Relaxed structures: LuFe6Ge3Si3

In LuFe6Ge3Si3, the spins of the Fe atoms were started parallel, alternating in sign from one plane of Fe to the next, or absent. The atoms, the lattice and the sizes of the moments relaxed in each state.

LuFe6Ge3Si3 (P-6m2), spins ferromagnetic, relaxed in PBEsol (GPAW):
{"group": "P-6m2", "cell": {"a": 4.936, "c": 7.805}, "sites": [["Fe", "6n", 0.5009, 0.0019, 0.2463], ["Ge", "1d", "1/3", "2/3", 0.5], ["Ge", "2g", 0, 0, 0.3446], ["Lu", "1a", 0, 0, 0], ["Si", "1c", "1/3", "2/3", 0], ["Si", "1e", "2/3", "1/3", 0], ["Si", "1f", "2/3", "1/3", 0.5]]}

LuFe6Ge3Si3 (started in P-6m2), spins alternating (0001) planes, relaxed in PBEsol (GPAW):
{"group": "P3m1", "cell": {"a": 4.938, "c": 7.832}, "sites": [["Fe", "3d", 0.501, 0.0019, 0.2461], ["Fe", "3d", 0.501, 0.0019, 0.7538], ["Ge", "1a", 0, 0, 0.3447], ["Ge", "1a", 0, 0, 0.6554], ["Ge", "1b", "1/3", "2/3", 0.5], ["Lu", "1a", 0, 0, 0], ["Si", "1b", "1/3", "2/3", 0.9999], ["Si", "1c", "2/3", "1/3", 0.5], ["Si", "1c", "2/3", "1/3", 0.9999]]}

LuFe6Ge3Si3 (P-6m2), no spin, relaxed in PBEsol (GPAW):
{"group": "P-6m2", "cell": {"a": 4.964, "c": 7.647}, "sites": [["Fe", "6n", 0.5009, 0.0017, 0.2456], ["Ge", "1d", "1/3", "2/3", 0.5], ["Ge", "2g", 0, 0, 0.3439], ["Lu", "1a", 0, 0, 0], ["Si", "1c", "1/3", "2/3", 0], ["Si", "1e", "2/3", "1/3", 0], ["Si", "1f", "2/3", "1/3", 0.5]]}
